Tetragonal Pd8SiGe3 from first principles

Pd8SiGe3 was modelled from Pd2Si (P4/nmm) by replacing 75% of the Si by Ge in an ordered pattern.

Method
The geometry is from r2SCAN (500 eV cutoff) under symmetry constraints. Values from the hybrid HSE06, PBEsol and the machine-learned potential PET-OMat-S follow a separate relaxation.

Computing times, on virtual CPUs of a shared AMD EPYC server
Method | k-points | One run
r2SCAN | 7×7×7 | 2.1 min on 1 CPU
PBEsol | 7×7×7 | 94 s on 1 CPU
r2SCAN+SOC | 7×7×7 | 1.9 min on 4 CPUs
HSE06 | 7×7×7 | 83 s on 16 CPUs
HISS | 7×7×7 | 86 s on 16 CPUs
PET-OMat-S | n/a | under 1 s on 1 CPU
One run is the wall time to compute the 12-atom cell from scratch, at fixed geometry with those k-points, plus any analysis of its bands, orbitals and charges, which differs between methods.

HSE06 tends to make a metal's bands too wide and its moments too large, so a GGA is often nearer to measurement. The density of states is a broadened average over interpolated bands, and can be 20% or more from the value at the Fermi level itself.

Structure
data_Pd8SiGe3
_symmetry_space_group_name_H-M 'I4mm'
_symmetry_Int_Tables_number 107
_cell_length_a 5.362
_cell_length_b 5.362
_cell_length_c 12.736
_cell_angle_alpha 90
_cell_angle_beta 90
_cell_angle_gamma 90
loop_
_atom_site_label
_atom_site_fract_x
_atom_site_fract_y
_atom_site_fract_z
Ge1 0 0.5 0.1211
Ge2 0 0 0.381
Si1 0 0 0.8753
Pd1 0.2511 0.2511 0.2523
Pd2 0 0.5 0.4327
Pd3 0 0 0.5685
Pd4 0 0 0.0583

Properties
Formation energy (eV/atom): r2SCAN gives −0.516, HSE06 gives −0.697, PBEsol gives −0.563, PET-OMat-S gives −0.516
Volume per atom (Å³): r2SCAN gives 15.26, HSE06 gives 15.15, PBEsol gives 14.95, PET-OMat-S gives 15.64
Bulk modulus (GPa): PBEsol gives 176, PET-OMat-S gives 148
Density of states within 0.4 eV of E_F (states/eV per atom): r2SCAN gives 0.19, HSE06 gives 0.15, PBEsol gives 0.20
Shear modulus (GPa): PBEsol gives 46, PET-OMat-S gives 31
Debye temperature from elasticity (K): PBEsol gives 290, PET-OMat-S gives 240

It has no band gap in r2SCAN. It has none in HSE06 or HISS either.

Stability
At 0 K, r2SCAN finds no imaginary vibration at the zone centre.